Relaxed structures: RuAl

One point defect at a time was put into strained RuAl: Al vacancy; Ru-on-Al antisite; Ru vacancy. The perfect cell has 32 atoms. Its lattice was held, and the atoms relaxed.

RuAl (R-3m), under +1% of biaxial strain in the (111) plane, relaxed in PBEsol (VASP):
{"group": "R-3m", "cell": {"a": 4.251, "c": 5.124}, "sites": [["Al", "3a", 0, 0, 0], ["Ru", "3b", 0, 0, 0.5]]}

A neutral Al vacancy in RuAl (R-3m), under +1% of biaxial strain in the (111) plane, 32-atom cell, relaxed in PBEsol (VASP):
{"group": "R-3m", "cell": {"a": 8.503, "c": 20.496}, "sites": [["Al", "3b", 0, 0, 0.5], ["Al", "6c", 0, 0, 0.2483], ["Al", "9d", 0, 0.5, 0.5], ["Al", "9e", 0, 0.5, 0], ["Al", "18h", 0.0047, 0.5023, 0.2499], ["Ru", "6c", 0, 0, 0.1183], ["Ru", "6c", 0, 0, 0.3739], ["Ru", "18h", 0.0015, 0.5008, 0.8749], ["Ru", "18h", 0.0068, 0.5034, 0.6252]]}

A neutral Ru-on-Al antisite in RuAl (R-3m), under +1% of biaxial strain in the (111) plane, 32-atom cell, relaxed in PBEsol (VASP):
{"group": "R-3m", "cell": {"a": 8.503, "c": 20.496}, "sites": [["Al", "3b", 0, 0, 0.5], ["Al", "6c", 0, 0, 0.2501], ["Al", "9d", 0, 0.5, 0.5], ["Al", "9e", 0, 0.5, 0], ["Al", "18h", 0.0017, 0.5009, 0.2498], ["Ru", "3a", 0, 0, 0], ["Ru", "6c", 0, 0, 0.1244], ["Ru", "6c", 0, 0, 0.3743], ["Ru", "18h", 0.0005, 0.5003, 0.6251], ["Ru", "18h", 0.0027, 0.5014, 0.8752]]}

A neutral Ru vacancy in RuAl (R-3m), under +1% of biaxial strain in the (111) plane, 32-atom cell, relaxed in PBEsol (VASP):
{"group": "R-3m", "cell": {"a": 8.503, "c": 20.496}, "sites": [["Al", "6c", 0, 0, 0.1246], ["Al", "6c", 0, 0, 0.3748], ["Al", "18h", 0, 0.5, 0.125], ["Al", "18h", 0.002, 0.501, 0.3752], ["Ru", "3b", 0, 0, 0.5], ["Ru", "6c", 0, 0, 0.2496], ["Ru", "9d", 0, 0.5, 0.5], ["Ru", "9e", 0, 0.5, 0], ["Ru", "18h", 0.0008, 0.5004, 0.7497]]}
